Relaxed structures: LaB2C2

In LaB2C2, every La atom was replaced by Sr, Y or Lu. Each began in the structure of LaB2C2, and the atoms and the lattice relaxed within its symmetry.

LaB2C2 (P4/mbm), relaxed in SCAN (VASP):
{"group": "P4/mbm", "cell": {"a": 5.378, "c": 3.992}, "sites": [["B", "4h", 0.1377, 0.6377, 0.5], ["C", "4h", 0.1613, 0.3387, 0.5], ["La", "2a", 0, 0, 0]]}

LaB2C2 (P4/mbm), relaxed in MS-B86bl (VASP):
{"group": "P4/mbm", "cell": {"a": 5.404, "c": 3.986}, "sites": [["B", "4h", 0.1387, 0.6387, 0.5], ["C", "4h", 0.1603, 0.3397, 0.5], ["La", "2a", 0, 0, 0]]}

SrB2C2 (P4/mbm), relaxed in SCAN (VASP):
{"group": "P4/mbm", "cell": {"a": 5.383, "c": 4.1}, "sites": [["B", "4h", 0.1397, 0.6397, 0.5], ["C", "4h", 0.1584, 0.3416, 0.5], ["Sr", "2a", 0, 0, 0]]}

SrB2C2 (P4/mbm), relaxed in MS-B86bl (VASP):
{"group": "P4/mbm", "cell": {"a": 5.42, "c": 4.153}, "sites": [["B", "4h", 0.1405, 0.6405, 0.5], ["C", "4h", 0.1576, 0.3424, 0.5], ["Sr", "2a", 0, 0, 0]]}

YB2C2 (P4/mbm), relaxed in SCAN (VASP):
{"group": "P4/mbm", "cell": {"a": 5.321, "c": 3.587}, "sites": [["B", "4h", 0.1365, 0.6365, 0.5], ["C", "4h", 0.1623, 0.3377, 0.5], ["Y", "2a", 0, 0, 0]]}

YB2C2 (P4/mbm), relaxed in MS-B86bl (VASP):
{"group": "P4/mbm", "cell": {"a": 5.353, "c": 3.603}, "sites": [["B", "4h", 0.1375, 0.6375, 0.5], ["C", "4h", 0.1613, 0.3387, 0.5], ["Y", "2a", 0, 0, 0]]}

YB2C2 (P4/mbm), held on the lattice of LaB2C2, relaxed in r2SCAN (our DFT code):
{"group": "P4/mbm", "cell": {"a": 5.39, "c": 4.0}, "sites": [["B", "4h", 0.1387, 0.6387, 0.5], ["C", "4h", 0.1606, 0.3394, 0.5], ["Y", "2a", 0, 0, 0]]}

YB2C2 (P4/mbm), held on the lattice of LaB2C2, relaxed in PBEsol (our DFT code):
{"group": "P4/mbm", "cell": {"a": 5.378, "c": 3.916}, "sites": [["B", "4h", 0.1382, 0.6382, 0.5], ["C", "4h", 0.161, 0.339, 0.5], ["Y", "2a", 0, 0, 0]]}

YB2C2 (P4/mbm), held on the lattice of LaB2C2, relaxed in SCAN (VASP):
{"group": "P4/mbm", "cell": {"a": 5.378, "c": 3.992}, "sites": [["B", "4h", 0.1386, 0.6386, 0.5], ["C", "4h", 0.1609, 0.3391, 0.5], ["Y", "2a", 0, 0, 0]]}

YB2C2 (P4/mbm), held on the lattice of LaB2C2, relaxed in MS-B86bl (VASP):
{"group": "P4/mbm", "cell": {"a": 5.404, "c": 3.986}, "sites": [["B", "4h", 0.1392, 0.6392, 0.5], ["C", "4h", 0.1601, 0.3399, 0.5], ["Y", "2a", 0, 0, 0]]}
